Crystal record: Ti2V3Ni (R-3m)

Ti2V3Ni was modelled from Ta2V3Ni (R-3m) by replacing Ta by Ti.

The geometry is from r2SCAN (our DFT code, 500 eV cutoff) under symmetry constraints. Values from the hybrid HSE06 (our DFT code) and PBEsol (our DFT code) follow a separate relaxation.

Computing times, on virtual CPUs of a shared Intel Xeon server
Method | k-points | One run
r2SCAN (our DFT code) | 10×10×10 | 90 s on 1 CPU
PBEsol (our DFT code) | 10×10×10 | 53 s on 1 CPU
r2SCAN+rVV10 (our DFT code) | 10×10×10 | 58 s on 1 CPU
HSE06 (our DFT code) | 8×8×8 | 56 s on 6 CPUs
RPA@r2SCAN (VASP) | n/a | not given
PBEsol+DMFT (w2dynamics) | 10×10×10 | not given
One run is the wall time to compute the 6-atom cell from scratch, at fixed geometry with those k-points, plus any analysis of its bands, orbitals and charges, which differs between methods. The RPA's time for a cell covers about twenty starts of its program, on the primitive cell and several k-meshes, which count as one run. DMFT's k-points and times are for primitive cells, which can have fewer atoms, and one run covers its bands and all the iterations of its loop.

The properties listed below are for a state with no moment on Ni. HSE06 tends to make a metal's bands too wide and its moments too large, so a GGA is often nearer to measurement. The density of states is a broadened average over interpolated bands, and can be 20% or more from the value at the Fermi level itself.

Property | r2SCAN | HSE06 | PBEsol
Formation energy (eV/atom) | −0.136 | −0.104 | −0.149
Volume per atom (Å³) | 14.08 | 13.89 | 13.77
Bulk modulus (GPa) | n/a | n/a | 175
Density of states at E_F (states/eV per atom) | 0.88 | 0.63 | 0.94
Shear modulus (GPa) | n/a | n/a | 73
Debye temperature from elasticity (K) | n/a | n/a | 479

It has no band gap in r2SCAN, and the states at the Fermi level are mainly V d and Ti d. It has none in HSE06 either. The machine-learned potential PET-OMat-S disagrees on the shear modulus, giving 52 GPa. Dynamical mean-field theory (PBEsol+DMFT in w2dynamics; U = 8.5 eV and J = 0.93 eV on Ni d; U = 3.7 eV and J = 0.57 eV on Ti d; U = 4.9 eV and J = 0.64 eV on V d) describes the paramagnet at 600 K. Such results depend on U and J. The paramagnet is a Fermi liquid. It has a mass enhancement of 1.3 and no large unscreened d moment.

At 0 K, r2SCAN finds no imaginary vibration at the zone centre. The RPA's numerical error is about 5 meV per atom in a crystal with a clear gap and 15 in one without, or at times three times that, so it doesn't resolve smaller differences. Its formation energies count from magnetic elements whose own energies can be 0.1 to 0.2 eV per atom off. In RPA@r2SCAN (VASP), at the r2SCAN geometry, this crystal's formation energy from the elements is −0.106 eV/atom.

The crystal is trigonal (R-3m). Its primitive cell in fractional coordinates:
a, b, c = 4.996, 4.996, 4.996 Å; α, β, γ = 58.17°, 58.17°, 58.17°
V 0 0 0.5
V 0.5 0 0
V 0 0.5 0
Ni 0 0 0
Ti 0.3723 0.3723 0.3723
Ti 0.6277 0.6277 0.6277